Relaxed structures: Y3Sc4AlN8

One point defect at a time was put into Y3Sc4AlN8: N vacancy (next to 1 Al, 2 Sc and 3 Y); N vacancy (next to 1 Al, 4 Sc and 1 Y); Al-on-Sc antisite (site 4 of 4). The perfect cell has 32 atoms. Its lattice was held, and the atoms relaxed.

Y3Sc4AlN8 (P2), relaxed in r2SCAN (VASP):
{"group": "P2", "cell": {"a": 5.674, "b": 6.523, "c": 5.681, "beta": 110.22}, "sites": [["Al", "1c", 0.5, 0.7442, 0], ["N", "2e", 0.2523, 0.2585, 0.2547], ["N", "2e", 0.2552, 0.5211, 0.7595], ["N", "2e", 0.2592, 0.7438, 0.2529], ["N", "2e", 0.2621, 0.9813, 0.7486], ["Sc", "1a", 0, 0.5071, 0], ["Sc", "1b", 0, 0.7478, 0.5], ["Sc", "1d", 0.5, 0.5071, 0.5], ["Sc", "1d", 0.5, 0.9868, 0.5], ["Y", "1a", 0, 0.9914, 0], ["Y", "1b", 0, 0.2534, 0.5], ["Y", "1c", 0.5, 0.2528, 0]]}

Y3Sc4AlN8 (P2), relaxed in PBEsol (VASP):
{"group": "P2", "cell": {"a": 5.633, "b": 6.474, "c": 5.642, "beta": 110.19}, "sites": [["Al", "1c", 0.5, 0.745, 0], ["N", "2e", 0.252, 0.2614, 0.2535], ["N", "2e", 0.2543, 0.5197, 0.7585], ["N", "2e", 0.2588, 0.7454, 0.2546], ["N", "2e", 0.2618, 0.9815, 0.7482], ["Sc", "1a", 0, 0.505, 0], ["Sc", "1b", 0, 0.7472, 0.5], ["Sc", "1d", 0.5, 0.5054, 0.5], ["Sc", "1d", 0.5, 0.9851, 0.5], ["Y", "1a", 0, 0.9905, 0], ["Y", "1b", 0, 0.2528, 0.5], ["Y", "1c", 0.5, 0.2529, 0]]}

A neutral N vacancy (next to 1 Al, 2 Sc and 3 Y) in Y3Sc4AlN8 (P2), 32-atom cell, relaxed in r2SCAN (VASP):
31
Lattice="3.7534 0 5.3002 0 6.5231 0 -7.6084 0 5.3721" pbc="T T T"
Y -0.005 0.056 0.005
N -1.94 0.127 1.425
N -1.873 3.13 1.392
N 0.96 4.857 1.357
Al -1.176 1.755 2.677
Sc 1.871 3.199 2.654
Y -0.957 4.865 2.671
N -2.81 1.675 3.925
N 2.713 1.665 3.99
N -0.089 3.095 3.969
N 2.786 4.846 3.962
N -2.887 4.857 3.995
Sc -1.932 3.23 5.343
Y -1.977 0.048 5.363
Sc -4.777 1.647 5.351
Sc 0.929 1.665 5.352
Sc -7.582 3.2 5.355
Y 0.946 4.804 5.362
Y -4.776 4.857 5.351
N -3.84 0.114 6.734
N -6.585 1.671 6.691
N -1.024 1.673 6.727
N -3.762 3.115 6.701
N -0.957 4.853 6.67
Al -2.743 1.668 7.947
Sc -0.061 0.042 7.982
Sc -5.642 0.099 7.964
Sc -0.083 3.231 8.007
Y -2.901 4.862 8.009
N -1.921 0.137 9.24
N -1.982 3.114 9.284

A neutral N vacancy (next to 1 Al, 2 Sc and 3 Y) in Y3Sc4AlN8 (P2), 32-atom cell, relaxed in PBEsol (VASP):
31
Lattice="3.729 0 5.2647 0 6.4744 0 -7.554 0 5.3326" pbc="T T T"
N -1.931 0.115 1.4
N -1.855 3.119 1.369
N 0.954 4.823 1.352
Al -1.1 1.726 2.642
Sc 1.865 3.186 2.635
Sc -3.81 3.199 2.691
Y -0.954 4.821 2.655
N -2.805 1.662 3.908
N 2.725 1.654 3.943
N -0.075 3.082 3.947
N 2.765 4.814 3.929
N -2.863 4.819 3.964
Y 3.724 0.049 5.266
Y -1.959 0.051 5.323
Sc -4.742 1.635 5.308
Sc 0.926 1.653 5.325
Sc -7.526 3.181 5.319
Sc -1.916 3.204 5.306
Y -4.74 4.824 5.312
Y 0.939 4.766 5.327
N -0.954 4.817 6.622
N -3.816 0.116 6.687
N -6.568 1.66 6.663
N -0.993 1.66 6.665
N -3.749 3.098 6.654
Sc -0.057 0.047 7.925
Sc -5.609 0.091 7.908
Al -2.783 1.647 7.912
Y -2.874 4.826 7.951
N -1.908 0.128 9.186
N -1.965 3.101 9.228

A neutral N vacancy (next to 1 Al, 4 Sc and 1 Y) in Y3Sc4AlN8 (P2), 32-atom cell, relaxed in r2SCAN (VASP):
31
Lattice="3.7534 0 5.3002 0 6.5231 0 -7.6084 0 5.3721" pbc="T T T"
N -1.925 0.132 1.401
N 0.908 1.676 1.399
N -1.848 3.115 1.365
Al -0.877 1.666 2.64
Sc -3.796 0.055 2.703
Sc -3.793 3.222 2.704
Y -0.979 4.877 2.671
N 0.015 0.136 3.923
N -2.904 1.678 3.998
N -0.056 3.113 3.958
N -2.896 4.844 3.992
N 2.792 4.836 3.952
Y -1.937 0.038 5.324
Sc -1.946 3.22 5.321
Y -4.757 4.873 5.335
Y 0.912 4.861 5.315
Sc -4.757 1.642 5.36
Sc 0.813 1.641 5.405
Sc -7.57 3.273 5.418
N -1.031 1.673 6.737
N -3.804 3.122 6.724
N -0.963 4.843 6.677
N -6.654 4.858 6.707
N -3.875 0.117 6.752
Al -2.719 1.668 7.924
Sc -5.734 3.236 8.002
Y -2.891 4.87 7.998
Sc -5.761 6.52 7.968
N -1.942 0.137 9.261
N -2.012 3.12 9.314
Y -3.862 0.065 10.652

A neutral N vacancy (next to 1 Al, 4 Sc and 1 Y) in Y3Sc4AlN8 (P2), 32-atom cell, relaxed in PBEsol (VASP):
31
Lattice="3.729 0 5.2647 0 6.4744 0 -7.554 0 5.3326" pbc="T T T"
N -1.915 0.128 1.391
N 0.931 1.666 1.371
N -1.843 3.095 1.353
Al -0.933 1.649 2.649
Sc -3.77 0.047 2.68
Sc -3.768 3.202 2.681
Y -0.969 4.839 2.652
N 0.017 0.13 3.903
N -2.855 1.664 3.949
N -0.052 3.098 3.938
N 2.776 4.8 3.922
N -2.874 4.808 3.962
Y -1.92 0.033 5.288
Sc -4.726 1.632 5.322
Sc -1.926 3.202 5.284
Y -4.719 4.839 5.296
Y 0.911 4.825 5.278
Sc 0.803 1.629 5.369
Sc -7.508 3.249 5.38
N -0.956 4.806 6.635
N -3.844 0.12 6.709
N -1.008 1.66 6.68
N -3.778 3.103 6.671
N -6.609 4.824 6.662
Al -2.713 1.647 7.863
Sc -5.695 3.213 7.941
Y -2.869 4.831 7.945
Sc -5.72 6.472 7.909
N -1.92 0.13 9.201
N -1.989 3.104 9.256
Y -3.831 0.066 10.581

A neutral Al-on-Sc antisite (site 4 of 4) in Y3Sc4AlN8 (P2), 32-atom cell, relaxed in r2SCAN (VASP):
32
Lattice="3.7534 0 5.3002 0 6.5231 0 -7.6084 0 5.3721" pbc="T T T"
N -1.937 0.112 1.404
N -1.856 3.128 1.37
N 0.825 1.673 1.452
Al -0.797 1.678 2.592
Sc -3.808 3.199 2.688
Y -0.977 4.88 2.671
N 0.003 0.122 3.925
N -0.081 3.118 3.961
N -2.89 4.835 3.995
N 2.791 4.834 3.96
N -3.044 1.672 4.071
Al -4.668 1.656 5.215
Y -1.95 0.074 5.336
Sc 0.897 1.642 5.34
Sc -1.935 3.204 5.334
Y 0.912 4.873 5.312
Y -7.584 0.063 5.374
Sc -7.597 3.214 5.382
Y -4.767 4.859 5.359
N -0.912 1.671 6.649
N -3.893 0.168 6.721
N -3.837 3.071 6.679
N -6.64 4.834 6.699
N -1.002 4.83 6.68
Sc -5.731 0.084 8.007
Sc -0.061 0.102 7.988
Sc -5.728 3.209 8
Y -2.886 4.856 8.008
Al -3.042 1.648 8.051
N -1.919 0.167 9.296
N -4.743 1.666 9.256
N -1.986 3.07 9.349

A neutral Al-on-Sc antisite (site 4 of 4) in Y3Sc4AlN8 (P2), 32-atom cell, relaxed in PBEsol (VASP):
32
Lattice="3.729 0 5.2647 0 6.4744 0 -7.554 0 5.3326" pbc="T T T"
Sc 0.006 3.198 0.01
N -1.924 0.116 1.399
N 0.832 1.656 1.436
N -1.852 3.112 1.357
Al -0.83 1.654 2.58
Sc -3.778 3.186 2.668
Y -0.965 4.842 2.65
N 0.007 0.116 3.905
N -0.077 3.107 3.947
N 2.773 4.79 3.933
N -3 1.654 4.025
N -2.865 4.788 3.962
Al -4.639 1.641 5.211
Y -7.528 0.068 5.331
Y -1.932 0.073 5.296
Sc 0.894 1.633 5.297
Sc -1.915 3.193 5.292
Y -4.735 4.822 5.316
Y 0.908 4.84 5.276
N -0.923 1.652 6.618
N -3.809 3.055 6.628
N -6.598 4.785 6.646
N -0.995 4.786 6.632
N -3.865 0.16 6.664
Sc -0.056 0.103 7.932
Sc -5.687 3.19 7.948
Y -2.867 4.82 7.946
Sc -5.688 0.094 7.955
Al -2.963 1.636 7.981
N -1.903 0.158 9.227
N -4.732 1.647 9.203
N -1.967 3.054 9.277
